Relaxed structures: KNbO3

Hydrostatic pressure was applied to KNbO3. The atoms and the lattice relaxed at each pressure.

KNbO3 (R3m), relaxed in WC (Quantum ESPRESSO):
{"group": "R3m", "cell": {"a": 5.661, "c": 6.953}, "sites": [["K", "3a", 0, 0, 0.9856], ["Nb", "3a", 0, 0, 0.4959], ["O", "9b", 0.167, 0.3341, 0.304]]}

KNbO3 (R3m), relaxed in r2SCAN+rVV10 (VASP):
{"group": "R3m", "cell": {"a": 5.661, "c": 6.957}, "sites": [["K", "3a", 0, 0, 0.9851], ["Nb", "3a", 0, 0, 0.4969], ["O", "9b", 0.1673, 0.3346, 0.3038]]}

KNbO3 (R3m), relaxed in optB88-vdW (CP2K):
{"group": "R3m", "cell": {"a": 5.722, "c": 7.031}, "sites": [["K", "3a", 0, 0, 0.9851], ["Nb", "3a", 0, 0, 0.4977], ["O", "9b", 0.1676, 0.3353, 0.3036]]}

KNbO3 (R3m), at 2 GPa, relaxed in PBEsol (VASP):
{"group": "R3m", "cell": {"a": 5.631, "c": 6.911}, "sites": [["K", "3a", 0, 0, 0.9845], ["Nb", "3a", 0, 0, 0.4943], ["O", "9b", 0.1667, 0.3334, 0.3049]]}

KNbO3 (R3m), at 2 GPa, relaxed in WC (Quantum ESPRESSO):
{"group": "R3m", "cell": {"a": 5.636, "c": 6.917}, "sites": [["K", "3a", 0, 0, 0.9849], ["Nb", "3a", 0, 0, 0.4944], ["O", "9b", 0.0001, 0.5001, 0.9714]]}

KNbO3 (R3m), at 2 GPa, relaxed in r2SCAN+rVV10 (VASP):
{"group": "R3m", "cell": {"a": 5.637, "c": 6.922}, "sites": [["K", "3a", 0, 0, 0.9845], ["Nb", "3a", 0, 0, 0.4954], ["O", "9b", 0.1669, 0.3337, 0.3045]]}

KNbO3 (R3m), at 2 GPa, relaxed in optB88-vdW (CP2K):
{"group": "R3m", "cell": {"a": 5.694, "c": 6.991}, "sites": [["K", "3a", 0, 0, 0.9845], ["Nb", "3a", 0, 0, 0.496], ["O", "9b", 0.1672, 0.3343, 0.3043]]}

KNbO3 (R3m), at 4 GPa, relaxed in PBEsol (VASP):
{"group": "R3m", "cell": {"a": 5.609, "c": 6.88}, "sites": [["K", "3a", 0, 0, 0.9839], ["Nb", "3a", 0, 0, 0.493], ["O", "9b", 0.0006, 0.5003, 0.9722]]}

KNbO3 (R3m), at 4 GPa, relaxed in WC (Quantum ESPRESSO):
{"group": "R3m", "cell": {"a": 5.614, "c": 6.887}, "sites": [["K", "3a", 0, 0, 0.9842], ["Nb", "3a", 0, 0, 0.493], ["O", "9b", 0.0008, 0.5004, 0.9721]]}

KNbO3 (R3m), at 4 GPa, relaxed in r2SCAN+rVV10 (VASP):
{"group": "R3m", "cell": {"a": 5.615, "c": 6.891}, "sites": [["K", "3a", 0, 0, 0.9838], ["Nb", "3a", 0, 0, 0.4941], ["O", "9b", 0.0003, 0.5002, 0.9719]]}

KNbO3 (R3m), at 4 GPa, relaxed in optB88-vdW (CP2K):
{"group": "R3m", "cell": {"a": 5.669, "c": 6.957}, "sites": [["K", "3a", 0, 0, 0.9839], ["Nb", "3a", 0, 0, 0.4946], ["O", "9b", 0.1667, 0.3335, 0.305]]}

KNbO3 (R3m), at 6 GPa, relaxed in PBEsol (VASP):
{"group": "R3m", "cell": {"a": 5.588, "c": 6.852}, "sites": [["K", "3a", 0, 0, 0.9833], ["Nb", "3a", 0, 0, 0.4918], ["O", "9b", 0.0012, 0.5006, 0.9728]]}

KNbO3 (R3m), at 6 GPa, relaxed in WC (Quantum ESPRESSO):
{"group": "R3m", "cell": {"a": 5.593, "c": 6.859}, "sites": [["K", "3a", 0, 0, 0.9836], ["Nb", "3a", 0, 0, 0.4919], ["O", "9b", 0.0014, 0.5007, 0.9727]]}

KNbO3 (R3m), at 6 GPa, relaxed in r2SCAN+rVV10 (VASP):
{"group": "R3m", "cell": {"a": 5.595, "c": 6.863}, "sites": [["K", "3a", 0, 0, 0.9833], ["Nb", "3a", 0, 0, 0.4928], ["O", "9b", 0.0009, 0.5004, 0.9725]]}

KNbO3 (R3m), at 6 GPa, relaxed in optB88-vdW (CP2K):
{"group": "R3m", "cell": {"a": 5.646, "c": 6.926}, "sites": [["K", "3a", 0, 0, 0.9833], ["Nb", "3a", 0, 0, 0.4932], ["O", "9b", 0.0005, 0.5003, 0.9723]]}
